Relaxed structures: Sr3Al2MoO9

In Sr3Al2MoO9, a fraction x of the Sr atoms was replaced by Ba. Every composition used one cell of 15 atoms with 3 of these sites, and the atoms and the lattice relaxed.

Sr3Al2MoO9 (P-3m1), relaxed in rMS-RPBEl (VASP):
{"group": "P-3m1", "cell": {"a": 5.484, "c": 6.745}, "sites": [["Al", "2d", "1/3", "2/3", 0.8534], ["Mo", "1b", 0, 0, 0.5], ["O", "3e", 0, 0.5, 0], ["O", "6i", 0.1664, 0.3328, 0.6646], ["Sr", "1a", 0, 0, 0], ["Sr", "2d", "1/3", "2/3", 0.317]]}

Sr3Al2MoO9 (P-3m1), relaxed in r2SCAN+D3(BJ)-ATM (our DFT code):
{"group": "P-3m1", "cell": {"a": 5.41, "c": 6.655}, "sites": [["Al", "2d", "1/3", "2/3", 0.8524], ["Mo", "1b", 0, 0, 0.5], ["O", "3e", 0, 0.5, 0], ["O", "6i", 0.1671, 0.3343, 0.6652], ["Sr", "1a", 0, 0, 0], ["Sr", "2d", "1/3", "2/3", 0.3167]]}

BaSr2Al2MoO9 (P-3m1), relaxed in PBEsol (our DFT code):
{"group": "P-3m1", "cell": {"a": 5.453, "c": 6.718}, "sites": [["Al", "2d", "1/3", "2/3", 0.8515], ["Ba", "1a", 0, 0, 0], ["Mo", "1b", 0, 0, 0.5], ["O", "3e", 0, 0.5, 0], ["O", "6i", 0.1677, 0.3355, 0.6619], ["Sr", "2d", "1/3", "2/3", 0.3171]]}

BaSr2Al2MoO9 (P-3m1), relaxed in rMS-RPBEl (VASP):
{"group": "P-3m1", "cell": {"a": 5.528, "c": 6.812}, "sites": [["Al", "2d", "1/3", "2/3", 0.8542], ["Ba", "1a", 0, 0, 0], ["Mo", "1b", 0, 0, 0.5], ["O", "3e", 0, 0.5, 0], ["O", "6i", 0.1668, 0.3336, 0.6615], ["Sr", "2d", "1/3", "2/3", 0.3193]]}

BaSr2Al2MoO9 (P-3m1), relaxed in r2SCAN+D3(BJ)-ATM (our DFT code):
{"group": "P-3m1", "cell": {"a": 5.46, "c": 6.729}, "sites": [["Al", "2d", "1/3", "2/3", 0.8529], ["Ba", "1a", 0, 0, 0], ["Mo", "1b", 0, 0, 0.5], ["O", "3e", 0, 0.5, 0], ["O", "6i", 0.1677, 0.3354, 0.6615], ["Sr", "2d", "1/3", "2/3", 0.3189]]}

Ba2SrAl2MoO9 (P-3m1), relaxed in PBEsol (our DFT code):
{"group": "P-3m1", "cell": {"a": 5.516, "c": 6.747}, "sites": [["Al", "2d", "1/3", "2/3", 0.8558], ["Ba", "2d", "1/3", "2/3", 0.3244], ["Mo", "1b", 0, 0, 0.5], ["O", "3e", 0, 0.5, 0], ["O", "6i", 0.1642, 0.3284, 0.6663], ["Sr", "1a", 0, 0, 0]]}

Ba2SrAl2MoO9 (P-3m1), relaxed in rMS-RPBEl (VASP):
{"group": "P-3m1", "cell": {"a": 5.589, "c": 6.844}, "sites": [["Al", "2d", "1/3", "2/3", 0.859], ["Ba", "2d", "1/3", "2/3", 0.326], ["Mo", "1b", 0, 0, 0.5], ["O", "3e", 0, 0.5, 0], ["O", "6i", 0.1634, 0.3267, 0.6655], ["Sr", "1a", 0, 0, 0]]}

Ba2SrAl2MoO9 (P-3m1), relaxed in r2SCAN+D3(BJ)-ATM (our DFT code):
{"group": "P-3m1", "cell": {"a": 5.528, "c": 6.765}, "sites": [["Al", "2d", "1/3", "2/3", 0.8579], ["Ba", "2d", "1/3", "2/3", 0.3256], ["Mo", "1b", 0, 0, 0.5], ["O", "3e", 0, 0.5, 0], ["O", "6i", 0.1638, 0.3276, 0.6665], ["Sr", "1a", 0, 0, 0]]}

Ba3Al2MoO9 (P-3m1), relaxed in PBEsol (our DFT code):
{"group": "P-3m1", "cell": {"a": 5.553, "c": 6.822}, "sites": [["Al", "2d", "1/3", "2/3", 0.8567], ["Ba", "1a", 0, 0, 0], ["Ba", "2d", "1/3", "2/3", 0.3256], ["Mo", "1b", 0, 0, 0.5], ["O", "3e", 0, 0.5, 0], ["O", "6i", 0.1646, 0.3292, 0.6629]]}

Ba3Al2MoO9 (P-3m1), relaxed in rMS-RPBEl (VASP):
{"group": "P-3m1", "cell": {"a": 5.627, "c": 6.918}, "sites": [["Al", "2d", "1/3", "2/3", 0.8605], ["Ba", "1a", 0, 0, 0], ["Ba", "2d", "1/3", "2/3", 0.3277], ["Mo", "1b", 0, 0, 0.5], ["O", "3e", 0, 0.5, 0], ["O", "6i", 0.1637, 0.3273, 0.6624]]}

Ba3Al2MoO9 (P-3m1), relaxed in r2SCAN+D3(BJ)-ATM (our DFT code):
{"group": "P-3m1", "cell": {"a": 5.571, "c": 6.847}, "sites": [["Al", "2d", "1/3", "2/3", 0.8591], ["Ba", "1a", 0, 0, 0], ["Ba", "2d", "1/3", "2/3", 0.3271], ["Mo", "1b", 0, 0, 0.5], ["O", "3e", 0, 0.5, 0], ["O", "6i", 0.1642, 0.3285, 0.6628]]}
